Relaxed structures: Nb3WO8

Biaxial strain was applied to Nb3WO8 in the (100) plane. Positive strain is tensile. Indices refer to the conventional cell of the ordered crystal (Cmmm). On the tetragonal axes of the simpler crystal in which Nb and W aren't told apart, (100) is of the type {110}. The atoms and the rest of the lattice relaxed, so that the only stress is the imposed one.

Nb3WO8 (Cmmm), -0.75% biaxial strain in the (100) plane, relaxed in r2SCAN (VASP):
{"group": "Cmmm", "cell": {"a": 6.973, "b": 7.008, "c": 5.649}, "sites": [["Nb", "2a", 0, 0, 0], ["Nb", "4l", 0, 0.5, 0.2612], ["O", "4i", 0, 0.2868, 0], ["O", "4j", 0, 0.2751, 0.5], ["O", "8o", 0.2131, 0, 0.2574], ["W", "2d", 0, 0, 0.5]]}

Nb3WO8 (Cmmm), -0.75% biaxial strain in the (100) plane, relaxed in PBEsol (VASP):
{"group": "Cmmm", "cell": {"a": 6.945, "b": 6.983, "c": 5.617}, "sites": [["Nb", "2a", 0, 0, 0], ["Nb", "4l", 0, 0.5, 0.2518], ["O", "4i", 0, 0.2864, 0], ["O", "4j", 0, 0.2807, 0.5], ["O", "8o", 0.2125, 0, 0.258], ["W", "2d", 0, 0, 0.5]]}

Nb3WO8 (Cmmm), +0.75% biaxial strain in the (100) plane, relaxed in r2SCAN (VASP):
{"group": "Cmmm", "cell": {"a": 6.971, "b": 7.078, "c": 5.734}, "sites": [["Nb", "2a", 0, 0, 0], ["Nb", "4l", 0, 0.5, 0.2642], ["O", "4g", 0.2111, 0.5, 0], ["O", "4h", 0.2244, 0.5, 0.5], ["O", "8n", 0, 0.2117, 0.2579], ["W", "2d", 0, 0, 0.5]]}

Nb3WO8 (Cmmm), +0.75% biaxial strain in the (100) plane, relaxed in PBEsol (VASP):
{"group": "Cmmm", "cell": {"a": 6.944, "b": 7.05, "c": 5.702}, "sites": [["Nb", "2a", 0, 0, 0], ["Nb", "4l", 0, 0.5, 0.2536], ["O", "4g", 0.2115, 0.5, 0], ["O", "4h", 0.2182, 0.5, 0.5], ["O", "8n", 0, 0.2113, 0.258], ["W", "2d", 0, 0, 0.5]]}

Nb3WO8 (Cmmm), +1.5% biaxial strain in the (100) plane, relaxed in r2SCAN (VASP):
{"group": "Cmmm", "cell": {"a": 6.952, "b": 7.131, "c": 5.777}, "sites": [["Nb", "2a", 0, 0, 0], ["Nb", "4l", 0, 0.5, 0.2654], ["O", "4g", 0.2101, 0.5, 0], ["O", "4h", 0.2241, 0.5, 0.5], ["O", "8n", 0, 0.2109, 0.2583], ["W", "2d", 0, 0, 0.5]]}

Nb3WO8 (Cmmm), +1.5% biaxial strain in the (100) plane, relaxed in PBEsol (VASP):
{"group": "Cmmm", "cell": {"a": 6.924, "b": 7.102, "c": 5.745}, "sites": [["Nb", "2a", 0, 0, 0], ["Nb", "4l", 0, 0.5, 0.2546], ["O", "4g", 0.2104, 0.5, 0], ["O", "4h", 0.2176, 0.5, 0.5], ["O", "8n", 0, 0.2105, 0.2581], ["W", "2d", 0, 0, 0.5]]}

Nb3WO8 (Cmmm), +1.5% biaxial strain in the (100) plane, other dimensions held, relaxed in r2SCAN (VASP):
{"group": "Cmmm", "cell": {"a": 6.989, "b": 7.131, "c": 5.777}, "sites": [["Nb", "2a", 0, 0, 0], ["Nb", "4l", 0, 0.5, 0.2655], ["O", "4g", 0.2104, 0.5, 0], ["O", "4h", 0.2245, 0.5, 0.5], ["O", "8n", 0, 0.2108, 0.2583], ["W", "2d", 0, 0, 0.5]]}

Nb3WO8 (Cmmm), +1.5% biaxial strain in the (100) plane, other dimensions held, relaxed in PBEsol (VASP):
{"group": "Cmmm", "cell": {"a": 6.963, "b": 7.102, "c": 5.745}, "sites": [["Nb", "2a", 0, 0, 0], ["Nb", "4l", 0, 0.5, 0.2546], ["O", "4g", 0.2106, 0.5, 0], ["O", "4h", 0.218, 0.5, 0.5], ["O", "8n", 0, 0.2104, 0.2581], ["W", "2d", 0, 0, 0.5]]}
